Orthorhombic TmFe6Sb6 from first principles

The starting structure is that of DyFe6Sn6 (Cmcm), with Dy replaced by Tm, and Sn replaced by Sb.

Method
VASP relaxed the atoms and the lattice in PBE, with PBE PAW potentials (Fe_pv, Sb, Tm_3), a 520 eV cutoff, Gaussian smearing of 0.1 eV and 3×3×5 k-points along the computed cell's own vectors. The spins are collinear and spin–orbit coupling is left out, so no moment has an orbital part. An atom's moment is the part within a sphere round it, so the atoms' moments needn't add up to the cell's. In a test, such moments on V to Ni lay typically 0.2 to 0.4 μB from measured ordered moments. In a test, a search of spin orders like the one below ended with antiparallel spins for three in four known antiferromagnets, and with parallel ones for seven in eight ferromagnets.

Computing times, on virtual CPUs of a shared server
Method | k-points | Work | Runs | Total CPU time
PBE (VASP) | 3×3×5 | 1 cell of 26 atoms, relaxed | 4 | 5.3 h
A total includes any relaxation, mostly from another method's geometry, and further runs for band edges, spin states, other properties or references, whose cells and meshes can differ.

The 4f electrons of Tm are frozen in the core, as in Tm³⁺, so no computed moment includes theirs. By Hund's rules the free ion has 7 μB, from spin and orbit together, and a crystal's field can lower that. The PBE formation energy is against the pure elements, each relaxed by the same method, and has no fitted corrections. In a test on known compounds, such values lay typically 0.05 eV per atom from measured enthalpies, and over 0.18 in one case of ten. It doesn't show whether the crystal is stable against other compounds.

Results
Property | Method and value
Net spin moment of the 26-atom cell, without the 4f electrons of Tm | PBE gives 26.79 μB
Formation energy | PBE gives 0.000 eV/atom
Volume | PBE gives 17.82 Å³ per atom

In PBE the state given has parallel spins, and no gap or one of under 0.1 eV. Its spins started with sizes of 3 μB on Fe. The crystal was first relaxed from a start with parallel spins, and two other patterns of signs were then tried at that geometry. The first state is the one given. The nearest other had antiparallel spins that don't cancel, with a net moment of 22.32 μB for this cell, and lay 21 meV per atom of Fe above it. An order that wasn't tried may lie lower. The relaxation kept the symmetry of the atoms and their starting spins. Any distortions of under 0.02 Å were then averaged out.

Structure
The crystal is orthorhombic (Cmcm). Its 26-atom cell in fractional coordinates:
a, b, c = 10.49, 10.49, 5.481 Å; α, β, γ = 90°, 90°, 129.81°
Fe 0.5 0 0.5
Fe 0 0.5 0.5
Fe 0.5 0 0
Fe 0 0.5 0
Fe 0.7484 0.7484 0.5
Fe 0.7484 0.7484 0
Fe 0.2516 0.2516 0.5
Fe 0.2516 0.2516 0
Fe 0.6222 0.8724 0.75
Fe 0.8724 0.6222 0.25
Fe 0.3778 0.1276 0.25
Fe 0.1276 0.3778 0.75
Sb 0.5446 0.7953 0.25
Sb 0.7953 0.5446 0.75
Sb 0.4554 0.2047 0.75
Sb 0.2047 0.4554 0.25
Sb 0.9582 0.0418 0.75
Sb 0.0418 0.9582 0.25
Sb 0.4584 0.5416 0.75
Sb 0.5416 0.4584 0.25
Sb 0.7937 0.2063 0.75
Sb 0.2063 0.7937 0.25
Sb 0.2901 0.7099 0.75
Sb 0.7099 0.2901 0.25
Tm 0.8759 0.1241 0.25
Tm 0.1241 0.8759 0.75

Spin moments in μB, without the 4f electrons of Tm, in the same order of atoms:
PBE: 2.30 2.30 2.30 2.30 2.31 2.31 2.31 2.31 2.30 2.30 2.30 2.30 −0.02 −0.02 −0.02 −0.02 0.00 0.00 −0.03 −0.03 −0.02 −0.02 −0.03 −0.03 −0.04 −0.04